Relaxed structures: ScCoNiGe2

Films of ScCoNiGe2 with (100) faces were cut to different thicknesses. Each has the bulk's composition, and bare surfaces. The in-plane lattice was held at the bulk's, and all atoms relaxed.

The (100) surface of ScCoNiGe2 (I-4m2), 3.8 Å film, spin-polarized, relaxed in PBEsol:
10
Lattice="3.8159 0 0 0 9.9595 0 0 0 14.908" pbc="T T F"
Ge 1.908 1.119 5.719
Co 0 2.257 6.264
Ge 1.908 8.552 6.594
Sc 1.908 5.406 7.217
Ni 0 7.565 7.267
Ni 1.908 2.585 7.641
Sc 0 0.426 7.691
Ge 0 3.572 8.314
Co 1.908 7.237 8.644
Ge 0 6.098 9.189

The (100) surface of ScCoNiGe2 (I-4m2), 5.7 Å film, spin-polarized, relaxed in PBEsol:
15
Lattice="3.8159 0 0 0 9.9595 0 0 0 16.8159" pbc="T T F"
Ge 1.908 1.431 6.094
Ge 1.908 8.862 6.459
Co 0 2.469 6.578
Sc 1.908 4.433 6.591
Ni 0 7.774 6.858
Sc 0 0.204 8.408
Ni 1.908 2.279 8.408
Ge 0 3.682 8.408
Ge 0 6.112 8.408
Co 1.908 7.502 8.408
Ni 0 7.774 9.958
Co 0 2.469 10.238
Sc 1.908 4.433 10.225
Ge 1.908 8.862 10.357
Ge 1.908 1.431 10.722

The (100) surface of ScCoNiGe2 (I-4m2), 7.6 Å film, spin-polarized, relaxed in PBEsol:
20
Lattice="3.8159 0 0 0 9.9595 0 0 0 18.7239" pbc="T T F"
Ge 1.908 8.946 6.229
Ge 1.908 1.522 6.366
Ni 0 7.879 6.609
Sc 1.908 4.334 6.865
Co 0 2.486 7.004
Ge 0 6.061 8.041
Co 1.908 7.329 8.044
Sc 0 0.172 8.241
Ni 1.908 2.373 8.715
Ge 0 3.714 8.897
Ge 1.908 8.694 9.827
Ni 0 7.353 10.009
Sc 1.908 5.152 10.483
Ge 1.908 1.082 10.683
Co 0 2.35 10.68
Co 1.908 7.465 11.72
Sc 0 9.314 11.859
Ni 1.908 2.9 12.115
Ge 0 6.502 12.358
Ge 0 3.967 12.495
